Relaxed structures: Cd2HgZnS4

In Cd2HgZnS4, one Hg atom in 4 was replaced by Cu or In. All runs used one cell of 32 atoms, in which the atoms and the lattice relaxed.

Cd2HgZnS4 (Pm), relaxed in HSE06:
{"group": "Pm", "cell": {"a": 6.679, "b": 4.076, "c": 7.089, "beta": 90.12}, "sites": [["Cd", "1a", 0.0008, 0, 0.6663], ["Cd", "1b", 0.5, 0.5, 0.8396], ["Hg", "1a", 0.4918, 0, 0.3262], ["S", "1a", 0.1102, 0, 0.3177], ["S", "1a", 0.6205, 0, 0.665], ["S", "1b", 0.1193, 0.5, 0.8516], ["S", "1b", 0.648, 0.5, 0.1676], ["Zn", "1b", 0.0013, 0.5, 0.166]]}

Cu substituting for Hg in Cd2HgZnS4 (Pm), 1 in 4, spin-polarized, relaxed in r2SCAN:
32
Lattice="-6.6235 0 -7.0504 6.6429 0 -7.0687 6.6332 -7.9869 -0.0091" pbc="T T T"
S 4.359 -5.972 -12.969
S 0.947 0 -11.889
Hg 3.277 -3.947 -11.839
S 4.032 0 -9.626
S -2.444 0 -9.453
Cd 0.094 0 -9.493
Cd 0.019 -3.99 -9.416
S 4.117 -4.01 -9.423
Cd 6.652 -3.997 -9.425
Cd 3.326 -6.032 -8.151
Cd 9.953 -6.032 -8.224
Cd 3.32 -1.955 -8.215
S 0.795 -6.009 -8.094
S 7.421 -5.996 -8.072
Cd -3.307 -1.955 -8.142
S 0.788 -1.991 -8.063
Zn 0.065 -6.037 -5.868
Zn 6.599 -6.019 -5.881
Zn -0.034 -1.968 -5.872
S 4.349 -2.015 -5.909
Zn 6.698 -1.95 -5.877
S 4.254 -6.188 -5.801
S -2.379 -1.799 -5.792
S 0.713 -3.986 -4.823
Hg 3.267 -4.04 -4.78
S 7.346 -4.001 -4.832
Cu -3.323 0 -4.765
S 0.735 0 -4.797
Hg 3.255 0 -4.764
S 4.107 -3.977 -2.363
Cd -0.092 0 -2.364
S 0.786 -1.978 -1.034

Cu substituting for Hg in Cd2HgZnS4 (Pm), 1 in 4, spin-polarized, relaxed in PBEsol:
32
Lattice="-6.562 0 -6.9481 6.5826 0 -6.9674 6.5723 -7.9594 -0.0097" pbc="T T T"
S 4.314 -5.972 -12.781
Hg 3.263 -3.946 -11.686
S 0.956 0 -11.721
S 3.997 0 -9.509
Cd 0.09 0 -9.356
Cd 0.021 -3.975 -9.281
S 4.08 -4.007 -9.281
Cd 6.594 -3.985 -9.291
S -2.426 0 -9.293
Cd 9.872 -6.014 -8.126
Cd 3.299 -1.946 -8.116
S 0.789 -5.989 -7.989
Cd 3.299 -6.007 -8.009
S 7.36 -5.976 -7.97
Cd -3.273 -1.953 -8
S 0.788 -1.983 -7.96
Zn 0.067 -6.021 -5.776
Zn 6.524 -5.984 -5.797
Zn -0.048 -1.975 -5.787
S 4.304 -1.987 -5.823
Zn 6.639 -1.939 -5.785
S 4.203 -6.149 -5.683
S -2.37 -1.81 -5.673
S 0.716 -3.975 -4.76
S 7.288 -3.985 -4.77
Hg 3.253 -4.014 -4.728
Cu -3.312 0 -4.694
S 0.722 0 -4.743
Hg 3.216 0 -4.684
S 4.069 -3.953 -2.323
Cd -0.086 0 -2.337
S 0.779 -1.97 -1.031

Cu substituting for Hg in Cd2HgZnS4 (Pm), 1 in 4, spin-polarized, relaxed in HSE06:
32
Lattice="-6.6437 0 -7.1006 6.6488 0 -7.1056 6.6463 -8.0053 -0.0025" pbc="T T T"
S 4.325 -5.963 -13.039
Hg 3.274 -3.942 -11.882
S 0.907 0 -11.945
S 4.045 0 -9.638
Cd 0.007 -4.002 -9.473
S 4.117 -4.013 -9.481
Cd 6.653 -4.003 -9.476
S -2.467 0 -9.527
Cd 0.073 0 -9.537
Cd 9.961 -6.037 -8.257
Cd 3.315 -1.968 -8.255
Cd 3.314 -6.046 -8.229
Cd -3.332 -1.959 -8.227
S 0.784 -6.02 -8.148
S 7.426 -6.007 -8.128
S 0.78 -1.998 -8.125
S 4.252 -6.21 -5.868
Zn 0.045 -6.042 -5.905
Zn 6.631 -6.042 -5.91
Zn -0.016 -1.963 -5.907
S 4.322 -2.043 -5.936
Zn 6.691 -1.963 -5.907
S -2.395 -1.795 -5.866
Hg 3.272 -4.064 -4.779
S 0.72 -3.994 -4.839
S 7.366 -4.011 -4.842
Cu -3.309 0 -4.797
S 0.757 0 -4.81
Hg 3.293 0 -4.799
S 4.114 -3.992 -2.378
Cd -0.082 0 -2.375
S 0.781 -1.986 -1.045

In substituting for Hg in Cd2HgZnS4 (Pm), 1 in 4, relaxed in r2SCAN:
32
Lattice="-6.7092 0 -7.0634 6.7322 0 -7.085 6.7207 -8.1484 -0.0108" pbc="T T T"
S 4.444 -6.135 -12.987
S 0.85 0 -11.917
Hg 3.277 -4.175 -11.837
S 4.159 0 -9.481
Cd 0.008 -4.075 -9.436
S 4.19 -4.073 -9.434
Cd 6.729 -4.074 -9.447
S -2.507 0 -9.444
Cd 0.025 0 -9.43
Cd 3.374 -6.12 -8.227
Cd 10.065 -6.085 -8.197
Cd 3.344 -2.063 -8.187
Cd -3.347 -2.029 -8.216
S 0.829 -6.115 -8.13
S 7.526 -6.11 -8.119
S 0.805 -2.039 -8.108
Zn 0.047 -6.082 -5.922
S 4.352 -6.128 -5.862
Zn 6.729 -6.127 -5.907
Zn 6.768 -2.066 -5.933
S -2.369 -2.021 -5.851
Zn 0.009 -2.021 -5.896
S 4.432 -2.013 -5.913
S 7.428 -4.092 -4.852
S 0.707 -4.057 -4.841
Hg 3.266 -3.973 -4.763
In -3.342 0 -4.767
S 0.713 0 -4.833
Hg 3.281 0 -4.79
S 4.179 -4.076 -2.36
Cd 0.013 0 -2.36
S 0.817 -2.033 -1.056

In substituting for Hg in Cd2HgZnS4 (Pm), 1 in 4, relaxed in PBEsol:
32
Lattice="-6.6526 0 -7.0068 6.6724 0 -7.0254 6.6625 -8.0809 -0.0093" pbc="T T T"
S 4.382 -6.075 -12.876
S 0.81 0 -11.817
Hg 3.252 -4.116 -11.736
Cd 0.008 -4.041 -9.359
S 4.153 -4.042 -9.36
Cd 6.671 -4.04 -9.368
S -2.493 0 -9.366
Cd 0.02 0 -9.351
S 4.132 0 -9.392
Cd 3.336 -6.068 -8.157
S 0.815 -6.063 -8.064
S 7.462 -6.059 -8.058
Cd 9.977 -6.035 -8.136
Cd -3.327 -2.013 -8.148
Cd 3.315 -2.045 -8.126
S 0.799 -2.022 -8.049
Zn 6.683 -6.076 -5.856
Zn 0.036 -6.034 -5.868
S 4.372 -2.006 -5.86
Zn 6.698 -2.047 -5.877
S 4.319 -6.065 -5.821
S -2.343 -2.016 -5.811
Zn 0.02 -2.005 -5.846
S 7.372 -4.055 -4.806
S 0.709 -4.026 -4.797
S 0.724 0 -4.792
Hg 3.242 -3.965 -4.72
In -3.325 0 -4.729
Hg 3.269 0 -4.745
S 4.143 -4.039 -2.344
Cd 0.018 0 -2.345
S 0.805 -2.018 -1.048

In substituting for Hg in Cd2HgZnS4 (Pm), 1 in 4, relaxed in HSE06:
32
Lattice="-6.719 0 -7.0872 6.7331 0 -7.1003 6.726 -8.1807 -0.0065" pbc="T T T"
S 4.397 -6.143 -13.014
Hg 3.288 -4.155 -11.851
S 0.809 0 -11.946
Cd 0.003 -4.089 -9.467
S 4.185 -4.092 -9.457
Cd 6.729 -4.092 -9.474
S -2.538 0 -9.457
Cd 0.002 0 -9.457
S 4.171 0 -9.507
S 0.814 -6.135 -8.161
Cd 3.361 -6.137 -8.236
S 7.529 -6.137 -8.161
Cd 10.072 -6.118 -8.23
Cd 3.346 -2.063 -8.223
Cd -3.365 -2.044 -8.229
S 0.803 -2.044 -8.154
S 4.356 -6.153 -5.874
Zn 6.755 -6.152 -5.924
Zn 0.022 -6.108 -5.936
Zn 6.748 -2.072 -5.943
S -2.37 -2.028 -5.868
Zn 0.028 -2.029 -5.918
S 4.39 -2.037 -5.921
S 7.453 -4.103 -4.856
S 0.727 -4.077 -4.85
Hg 3.281 -4.026 -4.757
In -3.368 0 -4.779
S 0.756 0 -4.843
Hg 3.328 0 -4.783
S 4.178 -4.089 -2.363
Cd 0.025 0 -2.373
S 0.807 -2.046 -1.067
